Relaxed structures: Al4PAs3

Hydrostatic pressure was applied to Al4PAs3. The atoms and the lattice relaxed at each pressure.

Al4PAs3 (R3m), relaxed in r2SCAN (VASP):
{"group": "R3m", "cell": {"a": 3.977, "c": 38.974}, "sites": [["Al", "3a", 0, 0, 0.0017], ["Al", "3a", 0, 0, 0.2506], ["Al", "3a", 0, 0, 0.4995], ["Al", "3a", 0, 0, 0.7483], ["As", "3a", 0, 0, 0.3135], ["As", "3a", 0, 0, 0.5625], ["As", "3a", 0, 0, 0.8113], ["P", "3a", 0, 0, 0.0626]]}

Al4PAs3 (R3m), at 2 GPa, relaxed in r2SCAN (VASP):
{"group": "R3m", "cell": {"a": 3.946, "c": 38.666}, "sites": [["Al", "3a", 0, 0, 0.0018], ["Al", "3a", 0, 0, 0.2506], ["Al", "3a", 0, 0, 0.4995], ["Al", "3a", 0, 0, 0.7483], ["As", "3a", 0, 0, 0.3135], ["As", "3a", 0, 0, 0.5624], ["As", "3a", 0, 0, 0.8113], ["P", "3a", 0, 0, 0.0627]]}

Al4PAs3 (R3m), at 2 GPa, relaxed in PBEsol (VASP):
{"group": "R3m", "cell": {"a": 3.946, "c": 38.671}, "sites": [["Al", "3a", 0, 0, 0.2519], ["Al", "3a", 0, 0, 0.5006], ["Al", "3a", 0, 0, 0.7494], ["Al", "3a", 0, 0, 0.9981], ["As", "3a", 0, 0, 0.1888], ["As", "3a", 0, 0, 0.4376], ["As", "3a", 0, 0, 0.6864], ["P", "3a", 0, 0, 0.9372]]}

Al4PAs3 (R3m), at 4 GPa, relaxed in r2SCAN (VASP):
{"group": "R3m", "cell": {"a": 3.917, "c": 38.387}, "sites": [["Al", "3a", 0, 0, 0.2518], ["Al", "3a", 0, 0, 0.5006], ["Al", "3a", 0, 0, 0.7494], ["Al", "3a", 0, 0, 0.9982], ["As", "3a", 0, 0, 0.1887], ["As", "3a", 0, 0, 0.4376], ["As", "3a", 0, 0, 0.6865], ["P", "3a", 0, 0, 0.9373]]}

Al4PAs3 (R3m), at 4 GPa, relaxed in PBEsol (VASP):
{"group": "R3m", "cell": {"a": 3.916, "c": 38.379}, "sites": [["Al", "3a", 0, 0, 0.0019], ["Al", "3a", 0, 0, 0.2506], ["Al", "3a", 0, 0, 0.4994], ["Al", "3a", 0, 0, 0.7481], ["As", "3a", 0, 0, 0.3136], ["As", "3a", 0, 0, 0.5624], ["As", "3a", 0, 0, 0.8112], ["P", "3a", 0, 0, 0.0628]]}

Al4PAs3 (R3m), at 6 GPa, relaxed in r2SCAN (VASP):
{"group": "R3m", "cell": {"a": 3.891, "c": 38.132}, "sites": [["Al", "3a", 0, 0, 0.0018], ["Al", "3a", 0, 0, 0.2506], ["Al", "3a", 0, 0, 0.4994], ["Al", "3a", 0, 0, 0.7482], ["As", "3a", 0, 0, 0.3135], ["As", "3a", 0, 0, 0.5624], ["As", "3a", 0, 0, 0.8113], ["P", "3a", 0, 0, 0.0628]]}

Al4PAs3 (R3m), at 6 GPa, relaxed in PBEsol (VASP):
{"group": "R3m", "cell": {"a": 3.889, "c": 38.113}, "sites": [["Al", "3a", 0, 0, 0.2519], ["Al", "3a", 0, 0, 0.5006], ["Al", "3a", 0, 0, 0.7494], ["Al", "3a", 0, 0, 0.9981], ["As", "3a", 0, 0, 0.1889], ["As", "3a", 0, 0, 0.4376], ["As", "3a", 0, 0, 0.6864], ["P", "3a", 0, 0, 0.9371]]}
